Computed properties of InScN2 (Pmc21)

This crystal was derived from InGaN2 (Pmc21; itself made from GaN by substitution) by replacing Ga by Sc.

VASP relaxed the cell in r2SCAN, with PBE PAW potentials (N, Sc_sv, In_d), a 520 eV cutoff, Gaussian smearing of 0.02 eV. That geometry also served for the hybrid PBE0 (PySCF). A copy was also relaxed with PBEsol (VASP).

Computing times, on virtual CPUs of a shared Intel Xeon server
Method | k-points | One run
r2SCAN (VASP) | 8×5×5 | not given
PBEsol (VASP) | 8×5×5 | not given
TPSS (VASP) | 8×5×5 | not given
PBE0 (PySCF) | 5×3×3 | 6.8 h on 1 CPU
One run is the wall time to compute the 8-atom cell from scratch, at fixed geometry with those k-points, plus any analysis of its bands, orbitals and charges, which differs between methods.

The PBE0 k-mesh misses a band edge, which was reached by a step of 0.10 eV along the r2SCAN bands.

The crystal is orthorhombic (Pmc21). Its primitive cell in JSON:
{"lattice_angstrom": [[3.555, 0.0, 0.0], [0.0, 6.1276, 0.0], [0.0, 0.0, 5.5135]], "species": ["N", "N", "N", "N", "Sc", "Sc", "In", "In"], "fractional": [[0.5, 0.1699, 0.1104], [0.0, 0.3434, 0.6252], [0.0, 0.6566, 0.1252], [0.5, 0.8301, 0.6104], [0.0, 0.3299, 0.0079], [0.0, 0.6701, 0.5079], [0.5, 0.1703, 0.5065], [0.5, 0.8297, 0.0065]]}

Property | r2SCAN | PBE0 | PBEsol
Band gap (eV) | 2.10 | 3.43 | 1.71
Formation energy (eV/atom) | −1.021 | n/a | −0.892
Volume per atom (Å³) | 15.01 | n/a | 14.78
Mean static permittivity | n/a | n/a | 12.6
Bulk modulus (GPa) | 142 | n/a | 139
Harmonic-mean electron mass (m_e) | 0.348 | n/a | 0.351

In r2SCAN the gap is indirect; the valence edge is mainly N p.

At 0 K, PBEsol finds no imaginary vibration at the zone centre.